Relaxed structures: PbCdSSe

Films of PbCdSSe with (11-20) faces were cut to different thicknesses. Each has the bulk's composition, and bare surfaces. Indices refer to the conventional cell of the ordered crystal (R3m). The in-plane lattice was held at the bulk's, and all atoms relaxed.

The (11-20) surface of PbCdSSe (R3m), 4.2 Å film, relaxed in PBE:
8
Lattice="7.9983 -0.0189 0 -2.2316 6.9974 0 0 0 15.1137" pbc="T T F"
Pb 4.522 2.851 6.566
S 2.457 4.677 6.618
Se 6.025 5.452 6.697
Cd 0.158 4.065 7.202
Cd 1.274 0.566 7.912
Se 7.141 1.954 8.416
S 3.572 1.179 8.496
Pb 3.406 6.35 8.548

The (11-20) surface of PbCdSSe (R3m), 6.3 Å film, relaxed in PBE:
12
Lattice="7.9983 -0.0189 0 -2.2316 6.9974 0 0 0 17.2273" pbc="T T F"
S 2.434 4.786 6.428
Pb 4.417 3.024 6.463
Se 6.105 5.439 6.51
Cd 0.186 3.984 6.955
Cd 1.184 0.045 8.614
S 3.509 1.278 8.614
Se -0.595 2.075 8.614
Pb 3.333 6.295 8.614
Cd 0.186 3.984 10.272
Se 6.105 5.439 10.717
Pb 4.417 3.024 10.765
S 2.434 4.786 10.799

The (11-20) surface of PbCdSSe (R3m), 8.5 Å film, relaxed in PBE:
16
Lattice="7.9983 -0.0189 0 -2.2316 6.9974 0 0 0 19.341" pbc="T T F"
S 2.45 4.788 6.4
Pb 4.453 3.019 6.471
Se 6.07 5.458 6.578
Cd 0.212 4.069 7.061
Cd 1.165 0.137 8.569
S 3.502 1.229 8.567
Se -0.628 2.142 8.582
Pb 3.333 6.272 8.558
Pb 4.449 2.773 10.783
Cd 0.049 3.635 10.772
S 2.386 4.728 10.774
Se -1.744 5.641 10.759
Cd 1.328 0.57 12.28
Se 7.186 1.96 12.763
S 3.566 1.289 12.941
Pb 3.337 6.518 12.87

The (11-20) surface of PbCdSSe (R3m), 10.6 Å film, relaxed in PBE:
20
Lattice="7.9983 -0.0189 0 -2.2316 6.9974 0 0 0 21.4546" pbc="T T F"
Pb 4.457 3.053 6.422
S 2.434 4.802 6.403
Se 6.053 5.496 6.587
Cd 0.191 4.107 7.086
S 3.542 1.234 8.502
Cd 1.201 0.2 8.598
Se -0.661 2.145 8.571
Pb 3.384 6.245 8.553
Pb 4.399 2.728 10.727
Cd 0.001 3.647 10.727
S 2.375 4.621 10.727
Se -1.703 5.728 10.727
Cd 1.201 0.2 12.856
Se -0.661 2.145 12.883
Pb 3.384 6.245 12.901
S 3.542 1.234 12.952
Cd 0.191 4.107 14.368
Se 6.053 5.496 14.868
Pb 4.457 3.053 15.033
S 2.434 4.802 15.052
